Crystal record: LiZnN (R3m)

This crystal was built from LiCdN (R3m) by replacing Cd by Zn.

How was it computed?
VASP relaxed the cell in r2SCAN, with PBE PAW potentials (Li_sv, N, Zn), a 520 eV cutoff, Gaussian smearing of 0.1 eV. A copy was also relaxed with the machine-learned potential PET-OMat-S.

Computing times, on virtual CPUs of a shared Intel Xeon server
Method | k-points | One run
r2SCAN (VASP) | 17×17×17 | 5.7 min on 16 CPUs
HSE06 (VASP) | 9×9×9 | 66 min on 16 CPUs
PET-OMat-S | n/a | under 1 s on 1 CPU
One run is the wall time to compute the 6-atom cell from scratch, at fixed geometry with those k-points, plus any analysis of its bands, orbitals and charges, which differs between methods.

The density of states is a broadened average over interpolated bands, and can be 20% or more from the value at the Fermi level itself.

Where are the atoms?
The crystal is trigonal (R3m). Its primitive cell in POSCAR format:
LiZnN
1.0
-2.7655 0 0
1.3827 -2.395 0
1.3827 0.7983 10.6793
Li N Zn
2 2 2
Direct
0.0102 0.0051 0.0154
0.7805 0.8902 0.6707
0.5988 0.2994 0.8982
0.5253 0.2626 0.7879
0.4926 0.7463 0.2389
0.9646 0.4823 0.4469

What is known of its stability?
At 0 K, PET-OMat-S finds no imaginary vibration in a supercell of 24 atoms.

What does the calculation predict?
Property | Method and value
Formation energy (eV/atom) | r2SCAN gives −0.212, PET-OMat-S gives −0.191
Volume per atom (Å³) | r2SCAN gives 11.79, PET-OMat-S gives 12.34
Bulk modulus (GPa) | PET-OMat-S gives 48
Density of states at E_F (states/eV per atom) | r2SCAN gives 0.15

It has no band gap in r2SCAN, and the states at the Fermi level are mainly N p, Zn s and Zn p. Local-orbital LDA in the program SIESTA disagrees on the formation energy, giving −0.383 eV/atom.

What has been measured?
A sample of this composition has been made, with a cell that fits F-43m (quoted by Chopra et al., 2018).